Relaxed structures: Ag9Cu

Films of Ag9Cu with (110) faces were cut to different thicknesses. Each has the bulk's composition, and bare surfaces. Indices refer to the conventional cell of the ordered crystal (P4/m). On the cubic axes of the simpler crystal in which Cu and Ag aren't told apart, (110) is of the type {210}. The in-plane lattice was held at the bulk's, and all atoms relaxed.

The (110) surface of Ag9Cu (P4/m), 4.5 Å film, relaxed in r2SCAN:
10
Lattice="4.0402 0 0 0 9.1014 0 0 0 16.675" pbc="T T F"
Ag 0 0.806 6.6
Ag 2.02 5.361 6.815
Ag 2.02 2.666 7.289
Ag 0 7.178 7.466
Ag 2.02 0 8.338
Cu 0 4.551 8.338
Ag 0 1.924 9.209
Ag 2.02 6.436 9.386
Ag 2.02 3.741 9.86
Ag 0 8.295 10.075

The (110) surface of Ag9Cu (P4/m), 4.5 Å film, relaxed in PBEsol:
10
Lattice="3.9848 0 0 0 9.0056 0 0 0 16.675" pbc="T T F"
Ag 0 0.819 6.612
Ag 1.992 5.318 6.802
Ag 1.992 2.656 7.32
Ag 0 7.119 7.469
Ag 1.992 0 8.338
Cu 0 4.503 8.338
Ag 0 1.887 9.206
Ag 1.992 6.35 9.355
Ag 1.992 3.688 9.873
Ag 0 8.186 10.063

The (110) surface of Ag9Cu (P4/m), 13.5 Å film, relaxed in r2SCAN:
30
Lattice="4.0402 0 0 0 9.1014 0 0 0 25.6808" pbc="T T F"
Ag 0 0.838 6.555
Ag 2.02 5.323 6.699
Ag 2.02 2.681 7.359
Ag 0 7.159 7.39
Ag 2.02 9.015 8.241
Cu 0 4.484 8.309
Ag 0 1.83 9.181
Ag 2.02 6.328 9.239
Ag 2.02 3.626 10.051
Ag 0 8.195 10.153
Ag 0 5.408 11.009
Ag 2.02 0.867 11.062
Ag 0 2.668 11.94
Ag 2.02 7.311 11.957
Cu 0 0 12.84
Ag 2.02 4.551 12.84
Ag 2.02 1.791 13.724
Ag 0 6.433 13.741
Ag 2.02 8.234 14.619
Ag 0 3.693 14.672
Ag 0 0.906 15.528
Ag 2.02 5.476 15.629
Ag 2.02 2.773 16.442
Ag 0 7.271 16.499
Ag 2.02 0.086 17.439
Cu 0 4.617 17.372
Ag 0 1.943 18.291
Ag 2.02 6.421 18.321
Ag 2.02 3.778 18.982
Ag 0 8.263 19.126

The (110) surface of Ag9Cu (P4/m), 13.5 Å film, relaxed in PBEsol:
30
Lattice="3.9848 0 0 0 9.0056 0 0 0 25.6808" pbc="T T F"
Ag 0 0.848 6.612
Ag 1.992 5.286 6.742
Ag 1.992 2.669 7.417
Ag 0 7.103 7.439
Ag 1.992 8.934 8.29
Cu 0 4.449 8.353
Ag 0 1.812 9.218
Ag 1.992 6.266 9.266
Ag 1.992 3.591 10.086
Ag 0 8.109 10.173
Ag 0 5.36 11.025
Ag 1.992 0.865 11.076
Ag 0 2.648 11.948
Ag 1.992 7.234 11.962
Cu 0 0 12.84
Ag 1.992 4.503 12.84
Ag 1.992 1.772 13.718
Ag 0 6.358 13.732
Ag 1.992 8.141 14.605
Ag 0 3.645 14.656
Ag 0 0.896 15.507
Ag 1.992 5.415 15.595
Ag 1.992 2.74 16.415
Ag 0 7.194 16.463
Cu 0 4.557 17.328
Ag 1.992 0.071 17.391
Ag 0 1.902 18.242
Ag 1.992 6.336 18.264
Ag 1.992 3.72 18.939
Ag 0 8.158 19.069

The (110) surface of Ag9Cu (P4/m), 18.0 Å film, relaxed in r2SCAN:
40
Lattice="4.0402 0 0 0 9.1014 0 0 0 30.1836" pbc="T T F"
Ag 0 0.834 6.538
Ag 2.02 5.316 6.664
Ag 2.02 2.679 7.341
Ag 0 7.153 7.361
Ag 2.02 9.004 8.216
Cu 0 4.474 8.273
Ag 0 1.817 9.157
Ag 2.02 6.309 9.202
Ag 2.02 3.612 10.038
Ag 0 8.181 10.132
Ag 2.02 0.854 11.036
Ag 0 5.392 10.969
Ag 0 2.65 11.923
Ag 2.02 7.289 11.924
Ag 2.02 4.531 12.829
Cu 0 9.089 12.834
Ag 2.02 1.768 13.715
Ag 0 6.402 13.713
Ag 2.02 8.203 14.584
Ag 0 3.657 14.667
Ag 0 0.893 15.516
Ag 2.02 5.449 15.599
Ag 2.02 2.783 16.469
Ag 0 7.25 16.471
Cu 0 4.563 17.35
Ag 2.02 0.02 17.355
Ag 0 1.901 18.26
Ag 2.02 6.363 18.26
Ag 2.02 3.696 19.148
Ag 0 8.26 19.214
Ag 2.02 0.939 20.145
Ag 0 5.471 20.051
Ag 0 2.733 21.026
Ag 2.02 7.343 20.981
Cu 0 0.077 21.911
Ag 2.02 4.648 21.967
Ag 2.02 1.872 22.843
Ag 0 6.499 22.823
Ag 2.02 8.336 23.52
Ag 0 3.716 23.645

The (110) surface of Ag9Cu (P4/m), 18.0 Å film, relaxed in PBEsol:
40
Lattice="3.9848 0 0 0 9.0056 0 0 0 30.1836" pbc="T T F"
Ag 0 0.835 6.624
Ag 1.992 5.271 6.738
Ag 1.992 2.66 7.428
Ag 0 7.09 7.442
Cu 0 4.429 8.348
Ag 1.992 8.915 8.295
Ag 0 1.793 9.223
Ag 1.992 6.241 9.259
Ag 1.992 3.571 10.1
Ag 0 8.09 10.18
Ag 0 5.339 11.015
Ag 1.992 0.846 11.078
Ag 0 2.626 11.955
Ag 1.992 7.208 11.955
Ag 1.992 4.483 12.852
Cu 0 8.991 12.855
Ag 1.992 1.752 13.731
Ag 0 6.329 13.729
Ag 1.992 8.115 14.59
Ag 0 3.617 14.669
Ag 0 0.886 15.515
Ag 1.992 5.394 15.593
Ag 1.992 2.751 16.453
Ag 0 7.179 16.455
Ag 1.992 0.02 17.331
Cu 0 4.518 17.329
Ag 0 1.877 18.228
Ag 1.992 6.3 18.229
Ag 1.992 3.657 19.106
Ag 0 8.17 19.168
Ag 0 5.418 20.003
Ag 1.992 0.932 20.084
Ag 1.992 7.267 20.924
Ag 0 2.71 20.961
Cu 0 0.073 21.835
Ag 1.992 4.593 21.889
Ag 0 6.419 22.742
Ag 1.992 1.843 22.755
Ag 1.992 8.238 23.445
Ag 0 3.668 23.559
